Relaxed structures: SnGeHf2O8

Hydrostatic pressure was applied to SnGeHf2O8. The atoms and the lattice relaxed at each pressure.

SnGeHf2O8 (Cmm2), at 2 GPa, relaxed in PBE (GPAW):
{"group": "Cmm2", "cell": {"a": 6.708, "b": 6.718, "c": 6.329}, "sites": [["Ge", "2a", 0, 0, 0.4981], ["Hf", "2a", 0, 0, 0.9988], ["Hf", "2b", 0, 0.5, 0.7426], ["O", "4d", 0.188, 0, 0.731], ["O", "4d", 0.1895, 0, 0.2651], ["O", "4e", 0, 0.2891, 0.5018], ["O", "4e", 0, 0.3081, 0.0031], ["Sn", "2b", 0, 0.5, 0.2585]]}

SnGeHf2O8 (Cmm2), at 4 GPa, relaxed in PBE (GPAW):
{"group": "Cmm2", "cell": {"a": 6.682, "b": 6.694, "c": 6.316}, "sites": [["Ge", "2a", 0, 0, 0.4979], ["Hf", "2a", 0, 0, 0.9987], ["Hf", "2b", 0, 0.5, 0.7427], ["O", "4d", 0.1881, 0, 0.7308], ["O", "4d", 0.1897, 0, 0.2651], ["O", "4e", 0, 0.2887, 0.5018], ["O", "4e", 0, 0.3081, 0.0033], ["Sn", "2b", 0, 0.5, 0.2588]]}

SnGeHf2O8 (Cmm2), at 6 GPa, relaxed in PBE (GPAW):
{"group": "Cmm2", "cell": {"a": 6.658, "b": 6.67, "c": 6.304}, "sites": [["Ge", "2a", 0, 0, 0.4977], ["Hf", "2a", 0, 0, 0.9986], ["Hf", "2b", 0, 0.5, 0.7428], ["O", "4d", 0.1881, 0, 0.7306], ["O", "4d", 0.1899, 0, 0.2652], ["O", "4e", 0, 0.2884, 0.5017], ["O", "4e", 0, 0.3081, 0.0035], ["Sn", "2b", 0, 0.5, 0.259]]}

SnGeHf2O8 (Cmm2), at 8 GPa, relaxed in PBE (GPAW):
{"group": "Cmm2", "cell": {"a": 6.635, "b": 6.648, "c": 6.293}, "sites": [["Ge", "2a", 0, 0, 0.4975], ["Hf", "2a", 0, 0, 0.9985], ["Hf", "2b", 0, 0.5, 0.743], ["O", "4d", 0.1882, 0, 0.7304], ["O", "4d", 0.1901, 0, 0.2652], ["O", "4e", 0, 0.2882, 0.5016], ["O", "4e", 0, 0.3082, 0.0037], ["Sn", "2b", 0, 0.5, 0.2593]]}
